Relaxed structures: Ti2GeSi3

One point defect at a time was put into Ti2GeSi3: Si vacancy (next to 5 Si and 5 Ti); Ti vacancy (next to 3 Ge and 7 Si); Si-on-Ti antisite (next to 3 Ge and 7 Si). The perfect cell has 36 atoms. Its lattice was held, and the atoms relaxed.

A neutral Si vacancy (next to 5 Si and 5 Ti) in Ti2GeSi3 (C2), 36-atom cell, relaxed in PBE:
35
Lattice="0 8.3714 0 7.3041 4.1857 -0.0029 2.4382 -4.1857 -8.6336" pbc="T T T"
Si 2.443 -2.814 -8.629
Si 7.196 2.72 -8.626
Ge 3.685 -0.652 -6.51
Si 6.106 0.731 -6.472
Ti 8.525 2.115 -6.488
Ge 6.048 3.436 -6.492
Si 3.659 4.932 -6.474
Si 8.505 4.912 -6.479
Ti 6.087 6.278 -6.491
Ge 8.548 7.659 -6.492
Ti 3.658 2.083 -6.441
Si 2.447 -1.401 -4.347
Ti 4.863 0.006 -4.309
Si 2.425 1.358 -4.311
Si 4.86 2.785 -4.288
Ti 2.444 4.192 -4.327
Ti 7.306 4.178 -4.319
Si 4.882 5.543 -4.324
Si 7.306 6.982 -4.319
Si 7.306 9.71 -4.319
Si 3.648 0.746 -2.162
Ti 6.087 2.115 -2.15
Si 1.202 4.917 -2.164
Si 6.107 4.912 -2.16
Ti 3.65 6.268 -2.195
Ti 1.22 2.092 -2.144
Ge 3.622 3.534 -2.125
Ge 1.259 7.622 -2.144
Ge 6.063 7.659 -2.147
Si 2.435 2.89 -0.001
Ti 4.92 4.171 -0.002
Si 0.112 6.905 -0.009
Ti 7.253 8.357 -0.003
Ti 2.435 8.452 -0.001
Si 4.864 9.743 -0.007

A neutral Ti vacancy (next to 3 Ge and 7 Si) in Ti2GeSi3 (C2), 36-atom cell, relaxed in PBE:
35
Lattice="0 8.3714 0 7.3041 4.1857 -0.0029 2.4382 -4.1857 -8.6336" pbc="T T T"
Si 2.436 -2.851 -8.62
Si 4.864 -1.376 -8.614
Ti 7.312 0.01 -8.6
Si 4.804 1.427 -8.576
Si 2.552 2.721 -8.575
Ge 3.655 -0.633 -6.476
Ti 8.507 2.091 -6.48
Ge 6.032 3.451 -6.483
Si 8.485 4.882 -6.51
Si 3.655 5.001 -6.476
Ti 6.107 6.277 -6.475
Ge 8.581 7.637 -6.472
Si 6.129 0.696 -6.445
Si 2.505 1.427 -4.376
Si 4.758 2.721 -4.376
Ti 7.302 4.196 -4.355
Si 2.445 -1.376 -4.338
Ti 2.445 4.224 -4.296
Si 4.873 5.521 -4.332
Si 7.322 6.976 -4.318
Ti 4.875 8.362 -4.292
Si 7.306 9.74 -4.313
Ge 1.209 -0.705 -2.176
Si 3.637 0.737 -2.175
Si 6.088 4.886 -2.161
Ti 3.649 6.276 -2.179
Ge 6.088 7.644 -2.161
Ti 6.088 10.461 -2.161
Ti 1.222 2.091 -2.14
Ge 3.662 3.481 -2.142
Si 1.234 4.923 -2.143
Si 4.853 6.976 -0.004
Ti 2.426 8.409 -0.022
Ti 7.3 8.362 -0.029
Si 4.869 9.74 -0.008

A neutral Si-on-Ti antisite (next to 3 Ge and 7 Si) in Ti2GeSi3 (C2), 36-atom cell, relaxed in PBE:
36
Lattice="0 8.3714 0 7.3041 4.1857 -0.0029 2.4382 -4.1857 -8.6336" pbc="T T T"
Si 2.441 -2.865 -8.632
Si 4.861 -1.37 -8.631
Ti 7.306 0.011 -8.624
Ti 4.856 4.178 -8.623
Ge 3.655 -0.78 -6.476
Si 6.141 0.689 -6.453
Ti 8.526 2.092 -6.478
Si 3.655 2.158 -6.476
Ge 6.161 3.516 -6.502
Si 8.472 4.875 -6.501
Si 3.655 5.026 -6.476
Ti 6.087 6.278 -6.477
Ge 8.453 7.701 -6.452
Si 2.448 -1.37 -4.321
Ti 4.864 0.027 -4.304
Si 2.456 1.355 -4.29
Si 4.861 2.804 -4.303
Ti 2.453 4.178 -4.328
Ti 7.307 4.197 -4.33
Si 4.868 5.507 -4.32
Si 7.302 6.967 -4.299
Si 7.307 9.728 -4.313
Ge 3.653 3.465 -2.151
Si 1.235 4.924 -2.18
Si 6.088 4.906 -2.161
Ti 3.655 6.276 -2.175
Ge 1.219 7.65 -2.168
Ge 6.088 7.658 -2.161
Ti 6.088 10.452 -2.161
Si 3.636 0.738 -2.138
Ti 1.217 2.09 -2.143
Ti 0.007 4.213 -0.014
Si 2.415 5.541 -0.029
Si 0.01 6.99 -0.015
Si 4.873 6.967 -0.022
Si 4.868 9.728 -0.008
